Relaxed structures: B2Cl3I3

Hydrostatic pressure was applied to B2Cl3I3. The atoms and the lattice relaxed at each pressure.

B2Cl3I3 (P-6), relaxed in rev-vdW-DF2 (Quantum ESPRESSO):
{"group": "P-6", "cell": {"a": 6.929, "c": 6.709}, "sites": [["B", "1a", 0, 0, 0], ["B", "1d", "1/3", "2/3", 0.5], ["Cl", "3k", 0.0711, 0.6463, 0.5], ["I", "3j", 0.32, 0.0275, 0]]}

B2Cl3I3 (P-6), relaxed in r2SCAN+D3(BJ) (VASP):
{"group": "P-6", "cell": {"a": 6.938, "c": 6.724}, "sites": [["B", "1a", 0, 0, 0], ["B", "1d", "1/3", "2/3", 0.5], ["Cl", "3k", 0.0731, 0.6464, 0.5], ["I", "3j", 0.3174, 0.0263, 0]]}

B2Cl3I3 (P-6), at 0.5 GPa, relaxed in HSE06+D3 (VASP):
{"group": "P-6", "cell": {"a": 6.892, "c": 6.817}, "sites": [["B", "1a", 0, 0, 0], ["B", "1d", "1/3", "2/3", 0.5], ["Cl", "3k", 0.0725, 0.6471, 0.5], ["I", "3j", 0.319, 0.029, 0]]}

B2Cl3I3 (P-6), at 0.5 GPa, relaxed in rev-vdW-DF2 (Quantum ESPRESSO):
{"group": "P-6", "cell": {"a": 6.781, "c": 6.519}, "sites": [["B", "1a", 0, 0, 0], ["B", "1d", "1/3", "2/3", 0.5], ["Cl", "3k", 0.0666, 0.6486, 0.5], ["I", "3j", 0.3249, 0.0249, 0]]}

B2Cl3I3 (P-6), at 0.5 GPa, relaxed in r2SCAN+D3(BJ) (VASP):
{"group": "P-6", "cell": {"a": 6.796, "c": 6.532}, "sites": [["B", "1a", 0, 0, 0], ["B", "1d", "1/3", "2/3", 0.5], ["Cl", "3k", 0.0686, 0.648, 0.5], ["I", "3j", 0.3222, 0.0243, 0]]}

B2Cl3I3 (P-6), at 1 GPa, relaxed in HSE06+D3 (VASP):
{"group": "P-6", "cell": {"a": 6.758, "c": 6.629}, "sites": [["B", "1a", 0, 0, 0], ["B", "1d", "1/3", "2/3", 0.5], ["Cl", "3k", 0.0684, 0.6488, 0.5], ["I", "3j", 0.3234, 0.0266, 0]]}

B2Cl3I3 (P-6), at 1 GPa, relaxed in rev-vdW-DF2 (Quantum ESPRESSO):
{"group": "P-6", "cell": {"a": 6.683, "c": 6.391}, "sites": [["B", "1a", 0, 0, 0], ["B", "1d", "1/3", "2/3", 0.5], ["Cl", "3k", 0.0636, 0.6503, 0.5], ["I", "3j", 0.3282, 0.0234, 0]]}

B2Cl3I3 (P-6), at 1 GPa, relaxed in r2SCAN+D3(BJ) (VASP):
{"group": "P-6", "cell": {"a": 6.698, "c": 6.409}, "sites": [["B", "1a", 0, 0, 0], ["B", "1d", "1/3", "2/3", 0.5], ["Cl", "3k", 0.0655, 0.6493, 0.5], ["I", "3j", 0.3255, 0.0228, 0]]}

B2Cl3I3 (P-6), at 1.5 GPa, relaxed in HSE06+D3 (VASP):
{"group": "P-6", "cell": {"a": 6.663, "c": 6.492}, "sites": [["B", "1a", 0, 0, 0], ["B", "1d", "1/3", "2/3", 0.5], ["Cl", "3k", 0.0654, 0.6503, 0.5], ["I", "3j", 0.3266, 0.025, 0]]}

B2Cl3I3 (P-6), at 1.5 GPa, relaxed in rev-vdW-DF2 (Quantum ESPRESSO):
{"group": "P-6", "cell": {"a": 6.609, "c": 6.292}, "sites": [["B", "1a", 0, 0, 0], ["B", "1d", "1/3", "2/3", 0.5], ["Cl", "3k", 0.0613, 0.6517, 0.5], ["I", "3j", 0.3308, 0.0224, 0]]}

B2Cl3I3 (P-6), at 1.5 GPa, relaxed in r2SCAN+D3(BJ) (VASP):
{"group": "P-6", "cell": {"a": 6.623, "c": 6.315}, "sites": [["B", "1a", 0, 0, 0], ["B", "1d", "1/3", "2/3", 0.5], ["Cl", "3k", 0.0631, 0.6506, 0.5], ["I", "3j", 0.328, 0.0218, 0]]}
